FeCoPd2B4 (Pm)

This crystal was derived from FeCoNi2B4 (Pm; itself made from FeB by substitution) by replacing Ni by Pd.

The geometry is from LDA (420 eV cutoff) under symmetry constraints. Values from the machine-learned potential SevenNet-l3i5 follow a separate relaxation.

Computing times, on virtual CPUs of a shared Intel Xeon (Granite Rapids) server
Method | k-points | One run
LDA | 9×11×7 | 75 s on 2 CPUs
r2SCAN | 9×11×7 | 5.2 min on 1 CPU
SevenNet-l3i5 | n/a | under 1 s on 1 CPU
One run is the wall time to compute the 8-atom cell from scratch, at fixed geometry with those k-points, plus any analysis of its bands, orbitals and charges, which differs between methods.

The density of states is a broadened average over interpolated bands, and can be 20% or more from the value at the Fermi level itself. The properties listed below are for a state with no moment on Co or Fe.

Method | Formation energy (eV/atom) | Volume per atom (Å³) | Bulk modulus (GPa) | Density of states at E_F (states/eV per atom)
LDA | −0.285 | 8.66 | n/a | 0.30
SevenNet-l3i5 | −0.213 | 9.44 | 247 | n/a

It has no band gap in LDA, and the states at the Fermi level are mainly Fe d, Co d and B p.

At 0 K, SevenNet-l3i5 finds no imaginary vibration in a supercell of 32 atoms.

The crystal is monoclinic (Pm). Its primitive cell in fractional coordinates:
a, b, c = 3.95, 3.032, 5.789 Å; α, β, γ = 90°, 89.82°, 90°
B 0.8866 0.5 0.9349
B 0.1219 0 0.9904
B 0.3854 0 0.5678
B 0.6192 0.5 0.5066
Fe 0.3772 0.5 0.8172
Co 0.8772 0 0.6803
Pd 0.6173 0 0.1616
Pd 0.1152 0.5 0.3412